Orthorhombic Ag2PbGeS4 from first principles

Ag2PbGeS4 was modelled from Ag2PbGeS4 (I-4; itself made from CuGaS2 by substitution) by rearranging the Ge and Ag atoms into a pattern of space group Aem2.

How was it computed?
GPAW relaxed the cell in PBEsol, with GPAW's PBE PAW data sets, plane waves to 550 eV, Gaussian smearing of 0.1 eV. A copy was also relaxed with the machine-learned potential PET-MAD-S 1.6.

Computing times, on virtual CPUs of a shared server
Method | k-points | One run
PBEsol (GPAW) | 5×5×4 | 5.1 min on 8 CPUs
PET-MAD-S 1.6 | n/a | under 1 s on 1 CPU
One run is the wall time to compute the 16-atom cell from scratch, at fixed geometry with those k-points, plus any analysis of its bands, orbitals and charges, which differs between methods.

The cell's proportions changed by 33% as it relaxed. The density of states is a broadened average over interpolated bands, and can be 20% or more from the value at the Fermi level itself. The formation energy's elemental references include the S8 molecule.

Where are the atoms?
Orthorhombic, Aem2 (No. 39), with a = 7.141 Å, b = 7.573 Å, c = 14.050 Å
S 8d (0.729, 0.003, 0.3869), 4c (0.518, 1/4, 0.1475), 4c (0.020, 1/4, 0.0575)
Ge 4a (0, 0, 0.4639)
Ag 4b (1/2, 0, 0.0313), 4c (0.304, 1/4, 0.2788)
Pb 4c (0.173, 1/4, 0.7472)

What does the calculation predict?
Property | PBEsol | PET-MAD-S 1.6
Formation energy (eV/atom) | −0.198 | −0.303
Volume per atom (Å³) | 23.74 | 24.77
Density of states within 0.4 eV of E_F (states/eV per atom) | 0.13 | n/a

It has no band gap in PBEsol, and the states at the Fermi level are mainly S p and Ag d.

What is known of its stability?
At 0 K, PET-MAD-S 1.6 finds almost no stiffness against one strain. In PBEsol another ordering, of space group Fmm2, lies 97 meV/atom lower.